LiBa2SbO (P4/mmm)

LiBa2SbO was derived from NaBa2SbO (P4/mmm) by replacing Na by Li.

The geometry is from r2SCAN (VASP, 520 eV cutoff) under symmetry constraints. Single-point runs followed with MGGAC (VASP). Values from PBEsol (VASP) and the machine-learned potential MACE-MPA-0 follow a separate relaxation.

Computing times, on virtual CPUs of a shared Intel Xeon server
Method | k-points | One run
r2SCAN (VASP) | 5×5×6 | not given
PBEsol (VASP) | 5×5×6 | not given
MGGAC (VASP) | 5×5×6 | not given
rSCAN (GPAW) | 5×5×6 | 2.2 min on 2 CPUs
MACE-MPA-0 | n/a | under 1 s on 1 CPU
One run is the wall time to compute the 5-atom cell from scratch, at fixed geometry with those k-points, plus any analysis of its bands, orbitals and charges, which differs between methods.

A machine-learned potential finds that this structure, once disturbed, distorts and gains at least 40 meV per atom. Spin-orbit coupling is left out of the properties listed below, though the crystal holds Sb. MGGAC is a meta-GGA whose exchange comes from a model hole and depends on the kinetic energy density alone.

The crystal is tetragonal (P4/mmm). Its primitive cell in JSON:
{"lattice_angstrom": [[5.4477, 0.0, 0.0], [0.0, 5.4477, 0.0], [0.0, 0.0, 4.6169]], "species": ["O", "Li", "Sb", "Ba", "Ba"], "fractional": [[0.0, 0.0, 0.5], [0.0, 0.0, 0.0], [0.5, 0.5, 0.0], [0.0, 0.5, 0.5], [0.5, 0.0, 0.5]]}

Ba has 2 O at 2.72 and 4 Sb at 3.57 Å.

At 0 K, PBEsol finds it unstable, with imaginary vibration at the zone centre (down to 220i cm⁻¹).

Property | Method and value
Band gap (eV) | r2SCAN gives 0.00, PBEsol gives 0.00, MGGAC gives 0.10
Formation energy (eV/atom) | r2SCAN gives −1.737, PBEsol gives −1.581, MACE-MPA-0 gives −1.529
Volume per atom (Å³) | r2SCAN gives 27.40, PBEsol gives 26.33, MACE-MPA-0 gives 27.67
Bulk modulus (GPa) | PBEsol gives 45, MACE-MPA-0 gives 36
Shear modulus (GPa) | PBEsol gives 30, MACE-MPA-0 gives 24
Debye temperature from elasticity (K) | PBEsol gives 262, MACE-MPA-0 gives 238

It has no band gap in r2SCAN.